Relaxed structures: Zr3CN2

One point defect at a time was put into Zr3CN2: N-on-C antisite; Zr vacancy (next to 6 N); Zr vacancy (next to 3 C and 3 N). The perfect cell has 24 atoms. Its lattice was held, and the atoms relaxed.

A neutral N-on-C antisite in Zr3CN2 (P-3m1), 24-atom cell, relaxed in PBEsol (Quantum ESPRESSO):
{"group": "P-3m1", "cell": {"a": 6.505, "c": 7.937}, "sites": [["C", "3e", 0, 0.5, 0], ["N", "1a", 0, 0, 0], ["N", "2d", "1/3", "2/3", 0.6642], ["N", "6i", 0.1661, 0.3321, 0.3375], ["Zr", "1b", 0, 0, 0.5], ["Zr", "2d", "1/3", "2/3", 0.1664], ["Zr", "3f", 0, 0.5, 0.5], ["Zr", "6i", 0.1674, 0.3348, 0.8342]]}

A neutral Zr vacancy (next to 6 N) in Zr3CN2 (P-3m1), 24-atom cell, relaxed in PBEsol (Quantum ESPRESSO):
{"group": "P-3m1", "cell": {"a": 6.505, "c": 7.937}, "sites": [["C", "1a", 0, 0, 0], ["C", "3e", 0, 0.5, 0], ["N", "2d", "1/3", "2/3", 0.6585], ["N", "6i", 0.1752, 0.3505, 0.3315], ["Zr", "2d", "1/3", "2/3", 0.1612], ["Zr", "3f", 0, 0.5, 0.5], ["Zr", "6i", 0.1636, 0.3272, 0.8281]]}

A neutral Zr vacancy (next to 3 C and 3 N) in Zr3CN2 (P-3m1), 24-atom cell, relaxed in PBEsol (Quantum ESPRESSO):
{"group": "P3m1", "cell": {"a": 6.505, "c": 7.937}, "sites": [["C", "1c", "2/3", "1/3", 0.0006], ["C", "3d", 0.1717, 0.3435, 0.9939], ["N", "1a", 0, 0, 0.6589], ["N", "1b", "1/3", "2/3", 0.3361], ["N", "3d", 0.0031, 0.5016, 0.6593], ["N", "3d", 0.3477, 0.1738, 0.351], ["Zr", "1b", "1/3", "2/3", 0.8304], ["Zr", "1c", "2/3", "1/3", 0.5066], ["Zr", "3d", 0.0015, 0.5007, 0.1636], ["Zr", "3d", 0.1631, 0.3263, 0.4899], ["Zr", "3d", 0.3272, 0.1636, 0.8429]]}
